Relaxed structures: TiPt2Se6

Biaxial strain was applied to TiPt2Se6 in the (0001) plane. Positive strain is tensile. The atoms and the rest of the lattice relaxed, so that the only stress is the imposed one.

TiPt2Se6 (P-3m1), -2.4% biaxial strain in the (0001) plane, relaxed in PBE+D3(BJ) (VASP):
{"group": "P-3m1", "cell": {"a": 3.598, "c": 16.122}, "sites": [["Pt", "2c", 0, 0, 0.1609], ["Se", "2d", "1/3", "2/3", 0.0758], ["Se", "2d", "1/3", "2/3", 0.4064], ["Se", "2d", "1/3", "2/3", 0.7533], ["Ti", "1b", 0, 0, 0.5]]}

TiPt2Se6 (P-3m1), -1.2% biaxial strain in the (0001) plane, relaxed in PBE+D3(BJ) (VASP):
{"group": "P-3m1", "cell": {"a": 3.643, "c": 15.872}, "sites": [["Pt", "2c", 0, 0, 0.1594], ["Se", "2d", "1/3", "2/3", 0.0748], ["Se", "2d", "1/3", "2/3", 0.406], ["Se", "2d", "1/3", "2/3", 0.7551], ["Ti", "1b", 0, 0, 0.5]]}

TiPt2Se6 (P-3m1), +1.2% biaxial strain in the (0001) plane, relaxed in PBE+D3(BJ) (VASP):
{"group": "P-3m1", "cell": {"a": 3.731, "c": 15.465}, "sites": [["Pt", "2c", 0, 0, 0.1584], ["Se", "2d", "1/3", "2/3", 0.0749], ["Se", "2d", "1/3", "2/3", 0.4059], ["Se", "2d", "1/3", "2/3", 0.7572], ["Ti", "1b", 0, 0, 0.5]]}

TiPt2Se6 (P-3m1), +2.4% biaxial strain in the (0001) plane, relaxed in PBE+D3(BJ) (VASP):
{"group": "P-3m1", "cell": {"a": 3.775, "c": 15.259}, "sites": [["Pt", "2c", 0, 0, 0.1576], ["Se", "2d", "1/3", "2/3", 0.0745], ["Se", "2d", "1/3", "2/3", 0.4059], ["Se", "2d", "1/3", "2/3", 0.7584], ["Ti", "1b", 0, 0, 0.5]]}

TiPt2Se6 (P-3m1), +2.4% biaxial strain in the (0001) plane, other dimensions held, relaxed in PBE+D3(BJ) (VASP):
{"group": "P-3m1", "cell": {"a": 3.775, "c": 15.664}, "sites": [["Pt", "2c", 0, 0, 0.1573], ["Se", "2d", "1/3", "2/3", 0.0759], ["Se", "2d", "1/3", "2/3", 0.4078], ["Se", "2d", "1/3", "2/3", 0.7603], ["Ti", "1b", 0, 0, 0.5]]}
